Relaxed structures: MnSe

Films of MnSe with (11-20) faces were cut to different thicknesses. Each has the bulk's composition, and bare surfaces. The in-plane lattice was held at the bulk's, and all atoms relaxed.

The (11-20) surface of MnSe (P63/mmc), 3.8 Å film, spin-polarized, not the ground state, relaxed in PBEsol:
8
Lattice="5.6564 0 0 0 6.5095 0 0 0 14.8789" pbc="T T F"
Se 4.242 1.627 6.189
Se 1.414 4.882 6.189
Mn 0 0 7.439
Mn 2.828 0 7.439
Mn 0 3.255 7.439
Mn 2.828 3.255 7.439
Se 1.414 1.627 8.69
Se 4.242 4.882 8.69

The (11-20) surface of MnSe (P63/mmc), 5.6 Å film, spin-polarized, not the ground state, relaxed in PBEsol:
12
Lattice="5.6564 0 0 0 6.5095 0 0 0 16.7578" pbc="T T F"
Se 4.242 1.263 6.394
Se 1.414 5.247 6.394
Mn 0 3.255 6.731
Mn 2.828 3.255 6.731
Mn 0 0 8.379
Mn 2.828 0 8.379
Se 1.414 2.072 8.379
Se 4.242 4.437 8.379
Mn 0 3.255 10.026
Mn 2.828 3.255 10.026
Se 4.242 1.263 10.364
Se 1.414 5.247 10.364

The (11-20) surface of MnSe (P63/mmc), 7.5 Å film, spin-polarized, not the ground state, relaxed in PBEsol:
16
Lattice="5.6564 0 0 0 6.5095 0 0 0 18.6367" pbc="T T F"
Se 4.242 1.264 6.316
Se 1.414 5.246 6.316
Mn 0 3.255 6.897
Mn 2.828 3.255 6.897
Mn 0 0 8.083
Mn 2.828 0 8.083
Se 1.414 2.093 8.591
Se 4.242 4.417 8.591
Se 4.242 1.162 10.046
Se 1.414 5.347 10.046
Mn 0 3.255 10.553
Mn 2.828 3.255 10.553
Mn 0 0 11.739
Mn 2.828 0 11.739
Se 1.414 1.991 12.321
Se 4.242 4.518 12.321

The (11-20) surface of MnSe (P63/mmc), 9.4 Å film, spin-polarized, not the ground state, relaxed in PBEsol:
20
Lattice="5.6564 0 0 0 6.5095 0 0 0 20.5156" pbc="T T F"
Se 4.242 1.246 6.382
Se 1.414 5.264 6.382
Mn 0 3.255 6.82
Mn 2.828 3.255 6.82
Mn 0 0 8.208
Mn 2.828 0 8.208
Se 1.414 2.108 8.525
Se 4.242 4.402 8.525
Se 4.242 1.11 10.258
Mn 0 3.255 10.258
Mn 2.828 3.255 10.258
Se 1.414 5.399 10.258
Se 1.414 2.108 11.99
Se 4.242 4.402 11.99
Mn 0 0 12.307
Mn 2.828 0 12.307
Mn 0 3.255 13.695
Mn 2.828 3.255 13.695
Se 4.242 1.246 14.134
Se 1.414 5.264 14.134
